Relaxed structures: TaW6

Films of TaW6 with (10-10) faces were cut to different thicknesses. Each has the bulk's composition, and bare surfaces. Indices refer to the conventional cell of the ordered crystal (R-3). On the cubic axes of the simpler crystal in which Ta and W aren't told apart, (10-10) is of the type {541}. The in-plane lattice was held at the bulk's, and all atoms relaxed.

TaW6 (R-3), relaxed in PBEsol:
{"group": "R-3", "cell": {"a": 11.837, "c": 2.752}, "sites": [["Ta", "3a", 0, 0, 0], ["W", "18f", 0.0478, 0.8085, 0.6653]]}

The (10-10) surface of TaW6 (R-3), 3.4 Å film, relaxed in r2SCAN:
7
Lattice="11.8939 0 0 0 2.7658 0 0 0 15.9071" pbc="T T F"
W 1.668 0.834 6.658
W 10.99 1.819 7.082
W 8.454 2.744 7.632
Ta 5.947 0.922 7.954
W 3.44 1.865 8.276
W 0.904 0.025 8.825
W 10.226 1.01 9.249

The (10-10) surface of TaW6 (R-3), 3.4 Å film, relaxed in PBEsol:
7
Lattice="11.8375 0 0 0 2.752 0 0 0 15.9071" pbc="T T F"
W 1.665 0.837 6.665
W 10.944 1.811 7.084
W 8.405 2.727 7.637
Ta 5.919 0.917 7.954
W 3.433 1.86 8.27
W 0.894 0.023 8.823
W 10.173 0.998 9.242

The (10-10) surface of TaW6 (R-3), 6.8 Å film, relaxed in r2SCAN:
14
Lattice="11.8939 0 0 0 2.7658 0 0 0 19.3242" pbc="T T F"
W 1.59 0.808 6.725
W 11.037 1.804 7.116
W 8.576 0.007 7.509
Ta 5.984 0.942 7.836
W 3.397 1.851 8.419
W 0.852 2.758 9.01
W 10.198 0.9 9.461
W 7.643 1.865 9.863
W 5.095 0.008 10.314
W 2.55 0.915 10.905
Ta 11.856 1.824 11.489
W 9.265 2.759 11.815
W 6.803 0.962 12.209
W 4.357 1.957 12.599

The (10-10) surface of TaW6 (R-3), 6.8 Å film, relaxed in PBEsol:
14
Lattice="11.8375 0 0 0 2.752 0 0 0 19.3242" pbc="T T F"
W 1.586 0.803 6.739
W 10.989 1.795 7.129
W 8.537 0.006 7.524
Ta 5.957 0.939 7.846
W 3.38 1.836 8.424
W 0.852 2.739 9.022
W 10.152 0.896 9.465
W 7.604 1.856 9.859
W 5.067 0.013 10.302
W 2.539 0.916 10.9
Ta 11.799 1.813 11.478
W 9.219 2.746 11.8
W 6.768 0.957 12.196
W 4.333 1.949 12.585

The (10-10) surface of TaW6 (R-3), 10.3 Å film, relaxed in r2SCAN:
21
Lattice="11.8939 0 0 0 2.7658 0 0 0 22.7414" pbc="T T F"
W 1.601 0.842 6.666
W 11.021 1.799 7.077
W 8.546 2.764 7.538
Ta 5.958 0.906 7.92
W 3.403 1.858 8.409
W 0.856 0.006 8.924
W 10.18 0.915 9.415
W 7.643 1.857 9.907
W 5.109 0.01 10.369
W 2.585 0.938 10.857
Ta 0 1.844 11.371
W 9.308 2.75 11.884
W 6.785 0.912 12.372
W 4.251 1.83 12.834
W 1.714 0.007 13.327
W 11.038 0.916 13.818
W 8.491 1.83 14.333
Ta 5.936 0.016 14.821
W 3.348 0.924 15.204
W 0.873 1.888 15.664
W 10.293 0.08 16.076

The (10-10) surface of TaW6 (R-3), 10.3 Å film, relaxed in PBEsol:
21
Lattice="11.8375 0 0 0 2.752 0 0 0 22.7414" pbc="T T F"
W 1.596 0.842 6.686
W 10.97 1.79 7.095
W 8.507 2.751 7.553
Ta 5.932 0.905 7.942
W 3.389 1.848 8.423
W 0.853 0.004 8.939
W 10.131 0.91 9.425
W 7.605 1.844 9.914
W 5.083 0.011 10.376
W 2.572 0.936 10.861
Ta 0 1.835 11.371
W 9.265 2.733 11.88
W 6.754 0.906 12.366
W 4.232 1.825 12.828
W 1.706 0.008 13.316
W 10.984 0.913 13.803
W 8.448 1.822 14.319
Ta 5.905 0.012 14.8
W 3.331 0.918 15.188
W 0.867 1.88 15.646
W 10.241 0.076 16.055
